Relaxed structures: Sr3PdSn3Bi2

One point defect at a time was put into Sr3PdSn3Bi2: Sr vacancy; Sn vacancy; Sn-on-Bi antisite. The perfect cell has 27 atoms. Its lattice was held, and the atoms relaxed.

Sr3PdSn3Bi2 (P31m), relaxed in r2SCAN:
{"group": "P31m", "cell": {"a": 8.261, "c": 4.605}, "sites": [["Bi", "2b", "1/3", "2/3", 0.4999], ["Pd", "1a", 0, 0, 0.0001], ["Sn", "3c", 0, 0.2184, 0.5001], ["Sr", "3c", 0, 0.6096, 0]]}

Sr3PdSn3Bi2 (P31m), relaxed in PBEsol:
{"group": "P31m", "cell": {"a": 8.156, "c": 4.549}, "sites": [["Bi", "2b", "1/3", "2/3", 0.4999], ["Pd", "1a", 0, 0, 0.0002], ["Sn", "3c", 0, 0.7789, 0.5001], ["Sr", "3c", 0, 0.39, 0.9999]]}

A neutral Sr vacancy in Sr3PdSn3Bi2 (P31m), 27-atom cell, relaxed in r2SCAN:
26
Lattice="4.1305 -7.1543 -4.6047 -8.2611 0 -4.6047 4.1305 7.1543 -4.6047" pbc="T T T"
Sn -0.932 -1.563 -11.528
Sn 1.82 0.026 -11.528
Sn -0.895 1.551 -11.508
Sr -2.546 -4.357 -9.2
Sr 1.602 -2.775 -9.199
Sr -3.266 -0.01 -9.218
Pd 0.005 -0.009 -9.188
Sr 5.047 0.026 -9.2
Sr 1.641 2.823 -9.218
Sr -2.502 4.334 -9.219
Bi -4.163 -2.382 -6.952
Bi 4.144 2.415 -6.952
Bi 0.037 -4.731 -6.858
Bi 4.079 -2.397 -6.858
Sn -0.889 1.54 -6.93
Bi -4.151 2.393 -6.904
Bi 0.003 4.792 -6.904
Sn -0.897 -1.593 -6.812
Sn 1.828 -0.02 -6.812
Sr -3.254 0.019 -4.602
Pd -0.029 0.051 -4.6
Sr 1.611 2.828 -4.602
Sn -0.854 -1.606 -2.39
Sn 1.818 -0.063 -2.39
Sn -0.896 1.551 -2.279
Pd 0.028 -0.049 -0.032

A neutral Sr vacancy in Sr3PdSn3Bi2 (P31m), 27-atom cell, relaxed in PBEsol:
26
Lattice="4.0782 -7.0637 -4.549 -8.1564 0 -4.549 4.0782 7.0637 -4.549" pbc="T T T"
Sn -0.928 -1.564 -11.383
Sn 1.819 0.021 -11.383
Sn -0.893 1.546 -11.38
Sr -2.494 -4.309 -9.083
Sr 1.585 -2.745 -9.084
Sr -3.21 0 -9.113
Pd 0.011 -0.02 -9.076
Sr 4.978 0.006 -9.083
Sr 1.605 2.78 -9.113
Sr -2.475 4.287 -9.109
Bi -4.124 -2.357 -6.885
Bi 4.103 2.393 -6.885
Bi 0.047 -4.668 -6.757
Bi 4.019 -2.375 -6.757
Sn -0.892 1.546 -6.845
Bi -4.094 2.36 -6.822
Bi 0.003 4.726 -6.822
Sn -0.902 -1.583 -6.732
Sn 1.822 -0.01 -6.732
Sr -3.215 0.018 -4.547
Pd -0.033 0.056 -4.546
Sr 1.592 2.793 -4.547
Sn -0.86 -1.596 -2.364
Sn 1.812 -0.054 -2.364
Sn -0.894 1.549 -2.242
Pd 0.026 -0.045 -0.029

A neutral Sn vacancy in Sr3PdSn3Bi2 (P31m), 27-atom cell, relaxed in r2SCAN:
26
Lattice="4.1305 -7.1543 -4.6047 -8.2611 0 -4.6047 4.1305 7.1543 -4.6047" pbc="T T T"
Sn -0.874 -1.462 -11.491
Sn 1.703 0.026 -11.491
Sr -2.471 4.28 -9.265
Pd -3.97 6.876 -9.259
Sr -2.592 -4.429 -9.159
Sr 1.673 -2.897 -9.187
Sr 5.131 0.031 -9.159
Sr -3.166 0.065 -9.21
Sr 1.526 2.774 -9.21
Pd 0.175 -0.303 -9.139
Bi 0.002 -4.766 -6.873
Bi 4.126 -2.384 -6.873
Bi -4.078 -2.269 -6.925
Sn -0.944 -1.607 -6.87
Sn 1.864 0.014 -6.87
Sn -0.855 1.481 -6.947
Bi 4.004 2.397 -6.925
Bi -4.244 2.569 -6.915
Bi -0.103 4.96 -6.915
Sr -3.251 0.08 -4.654
Sr 1.557 2.855 -4.654
Sr 1.614 -2.795 -4.58
Pd -0.017 0.03 -4.609
Sn -0.908 -1.553 -2.354
Sn 1.799 0.01 -2.354
Sn -0.914 1.582 -2.299

A neutral Sn vacancy in Sr3PdSn3Bi2 (P31m), 27-atom cell, relaxed in PBEsol:
26
Lattice="4.0782 -7.0637 -4.549 -8.1564 0 -4.549 4.0782 7.0637 -4.549" pbc="T T T"
Sn -0.882 -1.443 -11.358
Sn 1.691 0.042 -11.358
Sr -2.448 4.24 -9.164
Pd -3.938 6.821 -9.166
Sr -2.557 -4.37 -9.052
Sr 1.643 -2.846 -9.062
Sr 5.063 0.029 -9.052
Sr -3.11 0.069 -9.102
Sr 1.495 2.728 -9.102
Pd 0.152 -0.264 -9.025
Bi -0.012 -4.721 -6.789
Bi 4.094 -2.35 -6.789
Bi -4.035 -2.254 -6.846
Sn -0.932 -1.599 -6.778
Sn 1.85 0.008 -6.778
Sn -0.867 1.502 -6.847
Bi 3.969 2.368 -6.846
Bi -4.153 2.504 -6.83
Bi -0.092 4.849 -6.83
Sr -3.215 0.063 -4.589
Sr 1.553 2.816 -4.589
Sr 1.595 -2.763 -4.528
Pd -0.022 0.037 -4.547
Sn -0.924 -1.561 -2.335
Sn 1.813 0.02 -2.335
Sn -0.906 1.57 -2.264

A neutral Sn-on-Bi antisite in Sr3PdSn3Bi2 (P31m), 27-atom cell, relaxed in r2SCAN:
{"group": "R3", "cell": {"a": 14.309, "c": 13.814}, "sites": [["Bi", "3a", 0, 0, 0.1648], ["Bi", "3a", 0, 0, 0.8354], ["Bi", "9b", 0.0002, 0.6668, 0.5], ["Pd", "9b", 0.0027, 0.3342, 0.3333], ["Sn", "3a", 0, 0, 0.4998], ["Sn", "9b", 0.1426, 0.4048, 0.8326], ["Sn", "9b", 0.1455, 0.4039, 0.5005], ["Sn", "9b", 0.1515, 0.4149, 0.1669], ["Sr", "9b", 0.0707, 0.8703, 0.6676], ["Sr", "9b", 0.0712, 0.87, 0.3322], ["Sr", "9b", 0.0752, 0.8703, 0.0002]]}

A neutral Sn-on-Bi antisite in Sr3PdSn3Bi2 (P31m), 27-atom cell, relaxed in PBEsol:
{"group": "R3", "cell": {"a": 14.127, "c": 13.647}, "sites": [["Bi", "3a", 0, 0, 0.5018], ["Bi", "3a", 0, 0, 0.8317], ["Bi", "9b", 0, 0.6667, 0.1667], ["Pd", "9b", 0.0022, 0.3338, 0.9999], ["Sn", "3a", 0, 0, 0.1665], ["Sn", "9b", 0.1448, 0.406, 0.4993], ["Sn", "9b", 0.1472, 0.4054, 0.1671], ["Sn", "9b", 0.1525, 0.4145, 0.8336], ["Sr", "9b", 0.0712, 0.8705, 0.3338], ["Sr", "9b", 0.0716, 0.8703, 0.9994], ["Sr", "9b", 0.0751, 0.8702, 0.6669]]}
